Computed properties of PtInAl (F-43m)

The starting structure is that of PtIn2 (Fm-3m), with half of the In replaced by Al in one ordered arrangement.

PBEsol: plane-wave DFT (VASP), gave the structure
PET-OMat-S: machine-learned potential, relaxed for itself
LDA: plane-wave DFT (GPAW), relaxed for itself

Computing times, on virtual CPUs of a shared server
Method | k-points | One run
PBEsol (VASP) | 10×10×10 | not given
LDA (GPAW) | 10×10×10 | 27 s on 2 CPUs
r2SCAN+rVV10 (VASP) | 10×10×10 | not given
PET-OMat-S | n/a | under 1 s on 1 CPU
One run is the wall time to compute the 3-atom cell from scratch, at fixed geometry with those k-points, plus any analysis of its bands, orbitals and charges, which differs between methods.

The density of states is a broadened average over interpolated bands, and can be 20% or more from the value at the Fermi level itself. The Fermi velocity is from interpolated bands, which at times puts it 10 to 20% too low.

The crystal is cubic (F-43m). Its primitive cell in extended XYZ format, in Å:
3
Lattice="0 3.0783 3.0783 3.0783 0 3.0783 3.0783 3.0783 0" pbc="T T T"
Al 4.617 4.617 4.617
In 1.539 1.539 1.539
Pt 0 0 0

Property | PBEsol | PET-OMat-S | LDA
Formation energy (eV/atom) | −0.602 | −0.601 | −0.628
Volume per atom (Å³) | 19.45 | 20.12 | 18.91
Bulk modulus (GPa) | 124 | 108 | 132
Density of states at E_F (states/eV per atom) | 0.38 | n/a | 0.37
Shear modulus (GPa) | 29 | 24 | 30
Debye temperature from elasticity (K) | 217 | 198 | 220
Highest phonon at Γ (cm⁻¹) | 220 | 199 | 225
Mean Fermi velocity (10⁵ m/s) | 10.9 | n/a | 11.0

It has no band gap in PBEsol.

At 0 K, PBEsol finds no imaginary vibration at the zone centre.